Computed properties of Hg2Al2SeTe3 (C2)

Hg2Al2SeTe3 was derived from Cu2Al2SeTe3 (C2) by replacing Cu by Hg.

The geometry is from r2SCAN (VASP, 520 eV cutoff) under symmetry constraints. Single-point runs followed with the hybrid HSE06 (VASP). Values from PBEsol (VASP) and SG4 (VASP) follow a separate relaxation.

Computing times, on virtual CPUs of a shared Intel Xeon server
Method | k-points | One run
r2SCAN (VASP) | 7×7×7 | not given
r2SCAN (GPAW) | 7×7×7 | 7.1 min on 8 CPUs
PBEsol (VASP) | 7×7×7 | not given
SG4 (VASP) | 7×7×7 | not given
MS2 (VASP) | 7×7×7 | not given
HSE06 (VASP) | 6×6×6 | not given
One run is the wall time to compute the 8-atom cell from scratch, at fixed geometry with those k-points, plus any analysis of its bands, orbitals and charges, which differs between methods. HSE06 (VASP) takes its exact exchange from every second k-point along each axis.

The cell's proportions changed by 65% as it relaxed. A machine-learned potential finds that this structure, once disturbed, distorts and gains at least 61 meV per atom. HSE06 tends to make a metal's bands too wide and its moments too large, so a GGA is often nearer to measurement. SG4 is a GGA for solids, built on the semiclassical atom's expansion to fourth order. The density of states is a broadened average over interpolated bands, and can be 20% or more from the value at the Fermi level itself.

Method | Formation energy (eV/atom) | Volume per atom (Å³) | Density of states at E_F (states/eV per atom)
r2SCAN | −0.299 | 30.62 | 0.41
HSE06 | n/a | n/a | 0.32
PBEsol | −0.198 | 28.48 | 0.31
SG4 | −0.167 | 27.46 | 0.24

It has no band gap in r2SCAN, and the states at the Fermi level are mainly Hg s and Te p. It has none in HSE06 either. Local-orbital LDA in the program SIESTA has no result, as it relaxes the crystal to another structure. The machine-learned potential SevenNet-0 has no result, as it relaxes the crystal to another structure.

The crystal is monoclinic (C2). Its primitive cell in fractional coordinates:
a, b, c = 6.842, 6.842, 7.111 Å; α, β, γ = 119.14°, 119.14°, 64.04°
Al 0.6414 0.6061 0.3857
Al 0.3939 0.3586 0.6143
Hg 0.0768 0.0709 0.8204
Hg 0.9291 0.9232 0.1796
Se 0.6942 0.3058 0.5
Te 0.327 0.673 0
Te 0.5197 0.9857 0.7119
Te 0.0143 0.4803 0.2881